Relaxed structures: LaYRu4

In LaYRu4, one Ru atom in 16 was replaced by Mn, Co or Pt. All runs used one cell of 24 atoms, in which the atoms and the lattice relaxed.

Mn substituting for Ru in LaYRu4 (F-43m), 1 in 16, spin-polarized, relaxed in PBEsol:
{"group": "R3m", "cell": {"a": 10.709, "c": 12.89}, "sites": [["La", "3a", 0, 0, 0.0008], ["La", "9b", 0.0015, 0.5008, 0.0028], ["Mn", "3a", 0, 0, 0.6202], ["Ru", "9b", 0.0001, 0.5001, 0.6199], ["Ru", "9b", 0.0821, 0.1642, 0.7885], ["Ru", "9b", 0.1673, 0.0837, 0.4624], ["Ru", "18c", 0.0025, 0.2504, 0.1258], ["Y", "3a", 0, 0, 0.2516], ["Y", "9b", 0.1685, 0.3369, 0.5841]]}

Mn substituting for Ru in LaYRu4 (F-43m), 1 in 16, spin-polarized, relaxed in r2SCAN (doubtful):
{"group": "R3m", "cell": {"a": 10.764, "c": 13.193}, "sites": [["La", "3a", 0, 0, 0.0045], ["La", "9b", 0.0011, 0.5005, 0.0036], ["Mn", "3a", 0, 0, 0.6212], ["Ru", "9b", 0.0815, 0.1631, 0.7912], ["Ru", "9b", 0.1676, 0.0838, 0.4576], ["Ru", "9b", 0.168, 0.336, 0.9502], ["Ru", "18c", 0.0044, 0.2532, 0.1271], ["Y", "3a", 0, 0, 0.2484], ["Y", "9b", 0.1695, 0.339, 0.5852]]}

Co substituting for Ru in LaYRu4 (F-43m), 1 in 16, spin-polarized, relaxed in PBEsol:
{"group": "R3m", "cell": {"a": 10.599, "c": 13.067}, "sites": [["Co", "3a", 0, 0, 0.6211], ["La", "3a", 0, 0, 0.9994], ["La", "9b", 0.1674, 0.3348, 0.3353], ["Ru", "9b", 0, 0.5, 0.6214], ["Ru", "9b", 0.0819, 0.1638, 0.7881], ["Ru", "9b", 0.1656, 0.0828, 0.4631], ["Ru", "18c", 0.0017, 0.2499, 0.1256], ["Y", "3a", 0, 0, 0.2525], ["Y", "9b", 0, 0.5, 0.2499]]}

Co substituting for Ru in LaYRu4 (F-43m), 1 in 16, spin-polarized, relaxed in r2SCAN:
{"group": "R3m", "cell": {"a": 10.662, "c": 13.322}, "sites": [["Co", "3a", 0, 0, 0.623], ["La", "3a", 0, 0, 0.998], ["La", "9b", 0.0001, 0.5001, 0.0024], ["Ru", "9b", 0.0822, 0.1644, 0.788], ["Ru", "9b", 0.1648, 0.0824, 0.4627], ["Ru", "9b", 0.1667, 0.3333, 0.9566], ["Ru", "18c", 0.0007, 0.2469, 0.1255], ["Y", "3a", 0, 0, 0.2518], ["Y", "9b", 0.1672, 0.3345, 0.5817]]}

Pt substituting for Ru in LaYRu4 (F-43m), 1 in 16, relaxed in PBEsol:
{"group": "R3m", "cell": {"a": 10.583, "c": 13.288}, "sites": [["La", "3a", 0, 0, 0.0037], ["La", "9b", 0.1669, 0.3339, 0.3352], ["Pt", "3a", 0, 0, 0.6222], ["Ru", "9b", 0.082, 0.1641, 0.7948], ["Ru", "9b", 0.1675, 0.335, 0.9532], ["Ru", "9b", 0.1678, 0.0839, 0.4561], ["Ru", "18c", 0.0023, 0.2523, 0.1261], ["Y", "3a", 0, 0, 0.2487], ["Y", "9b", 0.167, 0.334, 0.5838]]}

Pt substituting for Ru in LaYRu4 (F-43m), 1 in 16, relaxed in r2SCAN:
{"group": "R3m", "cell": {"a": 10.666, "c": 13.45}, "sites": [["La", "3a", 0, 0, 0.005], ["La", "9b", 0.1669, 0.3337, 0.3367], ["Pt", "3a", 0, 0, 0.6208], ["Ru", "9b", 0.0812, 0.1625, 0.7951], ["Ru", "9b", 0.1677, 0.3353, 0.9496], ["Ru", "9b", 0.1691, 0.0846, 0.4563], ["Ru", "18c", 0.0044, 0.2535, 0.1265], ["Y", "3a", 0, 0, 0.249], ["Y", "9b", 0.1671, 0.3341, 0.5844]]}
